Relaxed structures: BaSrHf3S8

In BaSrHf3S8, every S atom was replaced by O or Se. Each began in the structure of BaSrHf3S8, and the atoms and the lattice relaxed within its symmetry.

BaSrHf3S8 (Cm), relaxed in HSE06:
{"group": "Cm", "cell": {"a": 14.603, "b": 7.618, "c": 6.521, "beta": 108.45}, "sites": [["Ba", "2a", 0.2655, 0, 0.8342], ["Hf", "2a", 0.4998, 0.5, 0.9973], ["Hf", "4b", 0.0012, 0.2623, 0.4995], ["S", "2a", 0.1, 0, 0.3984], ["S", "2a", 0.1104, 0.5, 0.4521], ["S", "2a", 0.3912, 0, 0.5339], ["S", "2a", 0.4002, 0.5, 0.5988], ["S", "4b", 0.1007, 0.2355, 0.8977], ["S", "4b", 0.3963, 0.2766, 0.1103], ["Sr", "2a", 0.2367, 0.5, 0.1703]]}

BaSrHf3S8 (Cm), relaxed in r2SCAN+D3(BJ):
{"group": "Cm", "cell": {"a": 14.523, "b": 7.559, "c": 6.494, "beta": 108.32}, "sites": [["Ba", "2a", 0.2646, 0, 0.8332], ["Hf", "2a", 0.4998, 0.5, 0.9969], ["Hf", "4b", 0.0013, 0.2621, 0.4996], ["S", "2a", 0.1009, 0, 0.3976], ["S", "2a", 0.1116, 0.5, 0.4529], ["S", "2a", 0.3899, 0, 0.5326], ["S", "2a", 0.3991, 0.5, 0.5992], ["S", "4b", 0.1003, 0.2383, 0.8987], ["S", "4b", 0.3967, 0.2746, 0.1097], ["Sr", "2a", 0.2376, 0.5, 0.1716]]}

BaSrHf3O8 (Cm), relaxed in PBEsol:
{"group": "Cm", "cell": {"a": 12.067, "b": 6.523, "c": 5.467, "beta": 110.45}, "sites": [["Ba", "2a", 0.2835, 0, 0.8421], ["Hf", "2a", 0.4993, 0.5, 0.9983], ["Hf", "4b", 0.0015, 0.2621, 0.4991], ["O", "2a", 0.0943, 0, 0.4043], ["O", "2a", 0.1032, 0.5, 0.4529], ["O", "2a", 0.3978, 0, 0.5248], ["O", "2a", 0.4057, 0.5, 0.5953], ["O", "4b", 0.0977, 0.2231, 0.8932], ["O", "4b", 0.3978, 0.2913, 0.1162], ["Sr", "2a", 0.2221, 0.5, 0.1651]]}

BaSrHf3O8 (Cm), relaxed in r2SCAN:
{"group": "Cm", "cell": {"a": 12.17, "b": 6.548, "c": 5.492, "beta": 110.46}, "sites": [["Ba", "2a", 0.2838, 0, 0.8413], ["Hf", "2a", 0.4993, 0.5, 0.9986], ["Hf", "4b", 0.0015, 0.2622, 0.4991], ["O", "2a", 0.0934, 0, 0.4037], ["O", "2a", 0.1028, 0.5, 0.4548], ["O", "2a", 0.3983, 0, 0.5226], ["O", "2a", 0.4065, 0.5, 0.5961], ["O", "4b", 0.0964, 0.2232, 0.8924], ["O", "4b", 0.3991, 0.2915, 0.1172], ["Sr", "2a", 0.2218, 0.5, 0.1656]]}

BaSrHf3O8 (Cm), relaxed in r2SCAN+D3(BJ):
{"group": "Cm", "cell": {"a": 12.113, "b": 6.534, "c": 5.481, "beta": 110.49}, "sites": [["Ba", "2a", 0.284, 0, 0.8415], ["Hf", "2a", 0.4993, 0.5, 0.9985], ["Hf", "4b", 0.0016, 0.2622, 0.4991], ["O", "2a", 0.0939, 0, 0.404], ["O", "2a", 0.1035, 0.5, 0.4557], ["O", "2a", 0.3975, 0, 0.5211], ["O", "2a", 0.406, 0.5, 0.5958], ["O", "4b", 0.0966, 0.2236, 0.8928], ["O", "4b", 0.3987, 0.2915, 0.1169], ["Sr", "2a", 0.2219, 0.5, 0.1657]]}

BaSrHf3Se8 (Cm), relaxed in PBEsol:
{"group": "Cm", "cell": {"a": 15.08, "b": 7.753, "c": 6.738, "beta": 107.61}, "sites": [["Ba", "2a", 0.2577, 0, 0.8306], ["Hf", "2a", 0.4996, 0.5, 0.9956], ["Hf", "4b", 0.0014, 0.2609, 0.5002], ["Se", "2a", 0.1029, 0, 0.395], ["Se", "2a", 0.1128, 0.5, 0.4453], ["Se", "2a", 0.3892, 0, 0.5432], ["Se", "2a", 0.3969, 0.5, 0.6004], ["Se", "4b", 0.1006, 0.2457, 0.901], ["Se", "4b", 0.3966, 0.266, 0.1075], ["Sr", "2a", 0.2437, 0.5, 0.1726]]}

BaSrHf3Se8 (Cm), relaxed in r2SCAN:
{"group": "Cm", "cell": {"a": 15.255, "b": 7.885, "c": 6.812, "beta": 108.02}, "sites": [["Ba", "2a", 0.2604, 0, 0.8321], ["Hf", "2a", 0.4997, 0.5, 0.9965], ["Hf", "4b", 0.0013, 0.262, 0.4999], ["Se", "2a", 0.1016, 0, 0.3962], ["Se", "2a", 0.1118, 0.5, 0.4476], ["Se", "2a", 0.3902, 0, 0.5407], ["Se", "2a", 0.3984, 0.5, 0.5999], ["Se", "4b", 0.1003, 0.2418, 0.8998], ["Se", "4b", 0.3968, 0.2699, 0.1082], ["Sr", "2a", 0.2409, 0.5, 0.1712]]}

BaSrHf3Se8 (Cm), relaxed in r2SCAN+D3(BJ):
{"group": "Cm", "cell": {"a": 15.14, "b": 7.826, "c": 6.785, "beta": 107.88}, "sites": [["Ba", "2a", 0.2598, 0, 0.8315], ["Hf", "2a", 0.4997, 0.5, 0.9963], ["Hf", "4b", 0.0014, 0.2617, 0.5], ["Se", "2a", 0.1026, 0, 0.3955], ["Se", "2a", 0.1133, 0.5, 0.449], ["Se", "2a", 0.3888, 0, 0.5391], ["Se", "2a", 0.3973, 0.5, 0.6002], ["Se", "4b", 0.1004, 0.2437, 0.9004], ["Se", "4b", 0.3967, 0.2682, 0.1079], ["Sr", "2a", 0.2415, 0.5, 0.1718]]}

BaSrHf3Se8 (Cm), held on the lattice of BaSrHf3S8, relaxed in HSE06:
{"group": "Cm", "cell": {"a": 14.603, "b": 7.618, "c": 6.521, "beta": 108.44}, "sites": [["Ba", "2a", 0.2572, 0, 0.8378], ["Hf", "2a", 0.0009, 0, 0.9951], ["Hf", "4b", 0.0011, 0.2625, 0.4997], ["Se", "2a", 0.1078, 0, 0.3999], ["Se", "2a", 0.1206, 0.5, 0.4585], ["Se", "2a", 0.38, 0, 0.5268], ["Se", "2a", 0.3921, 0.5, 0.5957], ["Se", "4b", 0.1018, 0.2517, 0.9103], ["Se", "4b", 0.3954, 0.2648, 0.0981], ["Sr", "2a", 0.2448, 0.5, 0.1699]]}

BaSrHf3Se8 (Cm), held on the lattice of BaSrHf3S8, relaxed in PBEsol:
{"group": "Cm", "cell": {"a": 14.45, "b": 7.505, "c": 6.452, "beta": 108.16}, "sites": [["Ba", "2a", 0.2539, 0, 0.8384], ["Hf", "2a", 0.0011, 0, 0.9942], ["Hf", "4b", 0.0011, 0.2611, 0.5002], ["Se", "2a", 0.1093, 0, 0.3984], ["Se", "2a", 0.1212, 0.5, 0.4543], ["Se", "2a", 0.3791, 0, 0.5307], ["Se", "2a", 0.3902, 0.5, 0.5966], ["Se", "4b", 0.1012, 0.2575, 0.9122], ["Se", "4b", 0.3962, 0.2597, 0.0966], ["Sr", "2a", 0.2481, 0.5, 0.1695]]}

BaSrHf3Se8 (Cm), held on the lattice of BaSrHf3S8, relaxed in r2SCAN:
{"group": "Cm", "cell": {"a": 14.624, "b": 7.606, "c": 6.517, "beta": 108.43}, "sites": [["Ba", "2a", 0.2569, 0, 0.8378], ["Hf", "2a", 0.0009, 0, 0.9951], ["Hf", "4b", 0.0012, 0.2624, 0.4998], ["Se", "2a", 0.1075, 0, 0.3993], ["Se", "2a", 0.1203, 0.5, 0.4573], ["Se", "2a", 0.3804, 0, 0.5283], ["Se", "2a", 0.3922, 0.5, 0.5959], ["Se", "4b", 0.1014, 0.2523, 0.9104], ["Se", "4b", 0.3958, 0.2642, 0.0981], ["Sr", "2a", 0.245, 0.5, 0.1698]]}

BaSrHf3Se8 (Cm), held on the lattice of BaSrHf3S8, relaxed in r2SCAN+D3(BJ):
{"group": "Cm", "cell": {"a": 14.523, "b": 7.559, "c": 6.495, "beta": 108.32}, "sites": [["Ba", "2a", 0.2562, 0, 0.8375], ["Hf", "2a", 0.0009, 0, 0.9949], ["Hf", "4b", 0.0012, 0.2622, 0.5], ["Se", "2a", 0.1085, 0, 0.3986], ["Se", "2a", 0.1216, 0.5, 0.4586], ["Se", "2a", 0.379, 0, 0.5268], ["Se", "2a", 0.3912, 0.5, 0.5965], ["Se", "4b", 0.1014, 0.2542, 0.9107], ["Se", "4b", 0.3959, 0.2626, 0.0979], ["Sr", "2a", 0.2457, 0.5, 0.1701]]}
